Relaxed structures: MgPbS2

Films of MgPbS2 with (100) faces were cut to different thicknesses. Each has the bulk's composition, and bare surfaces. Indices refer to the conventional cell of the ordered crystal (C2/m). The in-plane lattice was held at the bulk's, and all atoms relaxed.

MgPbS2 (C2/m), relaxed in HSE06 (VASP):
{"group": "C2/m", "cell": {"a": 17.399, "b": 3.881, "c": 8.012, "beta": 102.2}, "sites": [["Mg", "2c", 0, 0, 0.5], ["Mg", "4i", 0.167, 0.5, 0.3423], ["Pb", "2a", 0, 0, 0], ["Pb", "4i", 0.1668, 0.5, 0.8241], ["S", "4i", 0.0114, 0.5, 0.2871], ["S", "4i", 0.1689, 0, 0.5659], ["S", "4i", 0.1689, 0, 0.1239]]}

The (100) surface of MgPbS2 (C2/m), 5.6 Å film, relaxed in HSE06 (VASP):
8
Lattice="3.881 0 0 0 8.0124 0 0 0 15.86" pbc="T T F"
Pb 1.941 2.028 6.415
S 0 4.204 6.443
S 0 7.649 6.788
Mg 1.941 5.917 6.943
Mg 0 3.94 8.917
S 1.941 2.208 9.072
S 1.941 5.653 9.417
Pb 0 7.829 9.445

The (100) surface of MgPbS2 (C2/m), 5.6 Å film, relaxed in PBEsol (VASP):
8
Lattice="3.8678 0 0 0 7.9462 0 0 0 15.86" pbc="T T F"
Pb 1.934 1.988 6.429
S 0 4.163 6.442
S 0 7.6 6.764
Mg 1.934 5.861 6.938
Mg 0 3.915 8.922
S 1.934 2.176 9.097
S 1.934 5.612 9.418
Pb 0 7.788 9.431

The (100) surface of MgPbS2 (C2/m), 5.6 Å film, relaxed in r2SCAN (VASP):
8
Lattice="3.8809 0 0 0 8.037 0 0 0 15.86" pbc="T T F"
Pb 1.94 2.03 6.404
S 0 4.223 6.446
S 0 7.674 6.789
Mg 1.94 5.934 6.938
Mg 0 3.953 8.922
S 1.94 2.213 9.071
S 1.94 5.664 9.415
Pb 0 7.857 9.456

The (100) surface of MgPbS2 (C2/m), 14.0 Å film, relaxed in HSE06 (VASP):
20
Lattice="3.881 0 0 0 8.0124 0 0 0 24.2865" pbc="T T F"
Pb 1.941 2.09 6.454
S 0 7.672 6.543
S 0 4.218 6.699
Mg 1.941 5.976 6.898
S 1.941 2.244 9.169
Mg 0 4.022 9.288
Pb 0 7.926 9.285
S 1.941 5.837 9.44
S 0 4.066 11.892
Pb 1.941 1.845 12.143
Mg 1.941 5.851 12.143
S 0 7.636 12.394
S 1.941 5.865 14.847
Pb 0 3.775 15.002
Mg 0 7.68 14.998
S 1.941 1.445 15.118
Mg 1.941 5.725 17.389
S 0 7.484 17.588
S 0 4.029 17.743
Pb 1.941 1.599 17.832

The (100) surface of MgPbS2 (C2/m), 14.0 Å film, relaxed in PBEsol (VASP):
20
Lattice="3.8678 0 0 0 7.9462 0 0 0 24.2865" pbc="T T F"
Pb 1.934 2.018 6.491
S 0 7.619 6.564
S 0 4.169 6.731
Mg 1.934 5.907 6.929
S 1.934 2.206 9.209
Mg 0 3.984 9.303
Pb 0 7.871 9.33
S 1.934 5.778 9.473
S 0 4.026 11.91
Pb 1.934 1.829 12.143
Mg 1.934 5.802 12.143
S 0 7.579 12.377
S 1.934 5.826 14.813
Pb 0 3.734 14.957
Mg 0 7.621 14.984
S 1.934 1.452 15.078
Mg 1.934 5.698 17.358
S 0 7.435 17.556
S 0 3.986 17.723
Pb 1.934 1.64 17.796

The (100) surface of MgPbS2 (C2/m), 14.0 Å film, relaxed in r2SCAN (VASP):
20
Lattice="3.8809 0 0 0 8.037 0 0 0 24.2865" pbc="T T F"
Pb 1.94 2.104 6.444
S 0 7.71 6.543
S 0 4.25 6.699
Mg 1.94 6.006 6.895
S 1.94 2.27 9.168
Mg 0 4.051 9.289
Pb 0 7.973 9.296
S 1.94 5.867 9.442
S 0 4.083 11.892
Pb 1.94 1.85 12.143
Mg 1.94 5.869 12.143
S 0 7.654 12.395
S 1.94 5.871 14.844
Pb 0 3.764 14.991
Mg 0 7.686 14.998
S 1.94 1.43 15.119
Mg 1.94 5.731 17.391
S 0 7.487 17.588
S 0 4.028 17.743
Pb 1.94 1.597 17.842

The (100) surface of MgPbS2 (C2/m), 22.5 Å film, relaxed in HSE06 (VASP):
32
Lattice="3.881 0 0 0 8.0124 0 0 0 32.7129" pbc="T T F"
Pb 1.941 2.164 6.377
S 0 4.272 6.647
S 0 7.704 6.552
Mg 1.941 6.015 6.885
S 1.941 2.28 9.055
Mg 0 4.038 9.241
Pb 0 7.983 9.254
S 1.941 5.843 9.439
S 0 4.014 11.956
Mg 1.941 5.799 12.111
Pb 1.941 1.704 12.151
S 0 7.525 12.414
S 1.941 1.496 14.914
Pb 0 3.857 14.92
Mg 0 7.711 14.977
S 1.941 5.914 15.052
Mg 1.941 5.835 17.736
S 0 7.632 17.661
Pb 1.941 1.677 17.793
S 0 4.037 17.799
S 1.941 6.021 20.299
Pb 0 3.829 20.562
Mg 0 7.747 20.602
S 1.941 1.519 20.757
S 0 7.703 23.274
Mg 1.941 1.495 23.472
Pb 1.941 5.563 23.459
S 0 3.253 23.658
Mg 0 7.531 25.828
S 1.941 1.262 26.066
S 1.941 5.841 26.161
Pb 0 3.37 26.336

The (100) surface of MgPbS2 (C2/m), 22.5 Å film, relaxed in PBEsol (VASP):
32
Lattice="3.8678 0 0 0 7.9462 0 0 0 32.7129" pbc="T T F"
Pb 1.934 2.055 6.468
S 0 7.627 6.602
S 0 4.193 6.728
Mg 1.934 5.919 6.956
S 1.934 2.22 9.159
Mg 0 3.984 9.303
Pb 0 7.887 9.341
S 1.934 5.769 9.513
S 0 3.984 11.989
Pb 1.934 1.732 12.152
Mg 1.934 5.77 12.194
S 0 7.496 12.426
S 1.934 1.496 14.943
Pb 0 3.787 14.925
S 1.934 5.874 15.029
Mg 0 7.651 14.998
Mg 1.934 5.783 17.715
S 0 7.56 17.684
Pb 1.934 1.701 17.787
S 0 3.992 17.77
S 1.934 5.938 20.287
Mg 0 7.664 20.518
Pb 0 3.755 20.561
S 1.934 1.503 20.724
S 0 7.665 23.2
Mg 1.934 1.504 23.41
Pb 1.934 5.547 23.372
S 0 3.268 23.554
Mg 0 7.514 25.757
S 1.934 1.295 25.985
S 1.934 5.807 26.111
Pb 0 3.433 26.245

The (100) surface of MgPbS2 (C2/m), 22.5 Å film, relaxed in r2SCAN (VASP):
32
Lattice="3.8809 0 0 0 8.037 0 0 0 32.7129" pbc="T T F"
Pb 1.94 2.167 6.361
S 0 7.731 6.544
S 0 4.293 6.641
Mg 1.94 6.034 6.877
S 1.94 2.295 9.05
Mg 0 4.056 9.238
Pb 0 8.019 9.258
S 1.94 5.861 9.435
S 0 4.028 11.948
Pb 1.94 1.709 12.142
Mg 1.94 5.817 12.103
S 0 7.542 12.41
S 1.94 1.49 14.915
Pb 0 3.857 14.915
S 1.94 5.931 15.049
Mg 0 7.728 14.978
Mg 1.94 5.86 17.735
S 0 7.657 17.664
Pb 1.94 1.694 17.798
S 0 4.06 17.798
S 1.94 6.045 20.303
Pb 0 3.842 20.57
Mg 0 7.77 20.61
S 1.94 1.523 20.765
S 0 7.726 23.278
Mg 1.94 1.494 23.475
Pb 1.94 5.569 23.455
S 0 3.255 23.663
Mg 0 7.554 25.836
S 1.94 1.258 26.072
S 1.94 5.857 26.169
Pb 0 3.384 26.352
